Relaxed structures: NaBaP

In NaBaP, a fraction x of the P atoms was replaced by Bi. Every composition used one cell of 9 atoms with 3 of these sites, and the atoms and the lattice relaxed.

NaBaBi (P-62m), relaxed in PBEsol:
{"group": "P-62m", "cell": {"a": 8.551, "c": 5.094}, "sites": [["Ba", "3g", 0, 0.5815, 0.5], ["Bi", "1b", 0, 0, 0.5], ["Bi", "2c", "1/3", "2/3", 0], ["Na", "3f", 0, 0.2409, 0]]}
